Relaxed structures: CdZn4Se5

Films of CdZn4Se5 with (11-20) faces were cut to different thicknesses. Each has the bulk's composition, and bare surfaces. Indices refer to the conventional cell of the ordered crystal (R3m). On the cubic axes of the simpler crystal in which Zn and Cd aren't told apart, (11-20) is of the type {110}. The in-plane lattice was held at the bulk's, and all atoms relaxed.

CdZn4Se5 (R3m), relaxed in PBE (Quantum ESPRESSO):
{"group": "R3m", "cell": {"a": 4.107, "c": 50.623}, "sites": [["Cd", "3a", 0, 0, 0.0011], ["Se", "3a", 0, 0, 0.0537], ["Se", "3a", 0, 0, 0.248], ["Se", "3a", 0, 0, 0.4518], ["Se", "3a", 0, 0, 0.6458], ["Se", "3a", 0, 0, 0.8499], ["Zn", "3a", 0, 0, 0.199], ["Zn", "3a", 0, 0, 0.4029], ["Zn", "3a", 0, 0, 0.597], ["Zn", "3a", 0, 0, 0.8009]]}

The (11-20) surface of CdZn4Se5 (R3m), 4.1 Å film, relaxed in PBE (Quantum ESPRESSO):
20
Lattice="17.0488 -0.0001 0 -0.9904 7.0482 0 0 0 15.057" pbc="T T F"
Se 15.731 1.132 6.121
Se 1.971 4.161 6.346
Se 8.896 2.608 6.368
Se 11.876 5.35 6.371
Se 4.93 6.905 6.367
Zn 13.623 0.486 7.138
Zn 6.714 1.984 7.23
Cd -0.395 3.348 7.184
Zn 9.688 4.738 7.226
Zn 2.749 6.29 7.239
Zn 10.184 1.214 7.831
Zn 3.244 2.766 7.819
Zn 6.219 5.508 7.827
Zn 13.128 4.01 7.919
Cd -0.891 6.872 7.873
Se 2.466 0.637 8.711
Se 12.372 1.826 8.686
Se 5.425 3.381 8.69
Se 8.4 6.132 8.689
Se 15.235 4.657 8.936

The (11-20) surface of CdZn4Se5 (R3m), 6.2 Å film, relaxed in PBE (Quantum ESPRESSO):
30
Lattice="17.0488 -0.0001 0 -0.9904 7.0482 0 0 0 17.114" pbc="T T F"
Se 15.853 0.968 6.162
Se 9.02 2.481 6.405
Se 2.176 3.976 6.379
Se 11.949 5.269 6.396
Se 5.061 6.765 6.405
Cd -0.335 3.357 6.75
Zn 13.612 0.49 6.917
Zn 6.731 1.965 6.974
Zn 9.666 4.739 6.968
Zn 2.774 6.242 6.976
Cd 16.81 0.187 8.557
Se 2.473 0.555 8.557
Zn 9.883 1.552 8.557
Se 12.389 1.845 8.557
Zn 2.959 3.048 8.557
Se 5.466 3.34 8.557
Zn 12.788 4.354 8.557
Se 15.275 4.63 8.557
Zn 5.914 5.829 8.557
Se 8.412 6.118 8.557
Zn 6.731 1.965 10.14
Zn 9.666 4.739 10.146
Zn 2.774 6.242 10.138
Zn 13.612 0.49 10.197
Cd -0.335 3.357 10.364
Se 9.02 2.481 10.709
Se 2.176 3.976 10.735
Se 11.949 5.269 10.718
Se 5.061 6.765 10.709
Se 15.853 0.968 10.952

The (11-20) surface of CdZn4Se5 (R3m), 8.2 Å film, relaxed in PBE (Quantum ESPRESSO):
40
Lattice="17.0488 -0.0001 0 -0.9904 7.0482 0 0 0 19.1711" pbc="T T F"
Se 15.806 1.004 6.025
Se 9.005 2.489 6.391
Se 2.18 3.973 6.355
Se 11.948 5.269 6.385
Se 5.079 6.76 6.392
Cd -0.309 3.308 6.833
Zn 13.641 0.47 6.976
Zn 6.757 1.927 7.086
Zn 9.703 4.703 7.077
Zn 2.83 6.197 7.074
Cd 16.923 0.101 8.251
Zn 9.946 1.482 8.423
Zn 3.013 2.966 8.431
Zn 12.866 4.28 8.434
Zn 5.99 5.752 8.438
Se 2.527 0.503 8.619
Se 12.421 1.805 8.607
Se 5.492 3.296 8.641
Se 15.326 4.596 8.621
Se 8.462 6.075 8.645
Se 15.821 1.072 10.55
Se 8.957 2.551 10.526
Se 4.996 6.82 10.531
Se 2.031 4.027 10.552
Se 11.925 5.329 10.564
Zn 13.361 0.755 10.737
Zn 6.485 2.228 10.733
Zn 9.45 5.006 10.748
Zn 2.518 6.49 10.74
Cd 16.427 3.625 10.92
Zn 10.198 1.179 12.094
Zn 3.325 2.673 12.097
Zn 6.262 5.451 12.085
Zn 13.146 3.994 12.195
Cd -0.805 6.832 12.338
Se 2.675 0.449 12.816
Se 12.443 1.745 12.787
Se 5.575 3.236 12.779
Se 8.509 6.013 12.781
Se 15.311 4.529 13.147
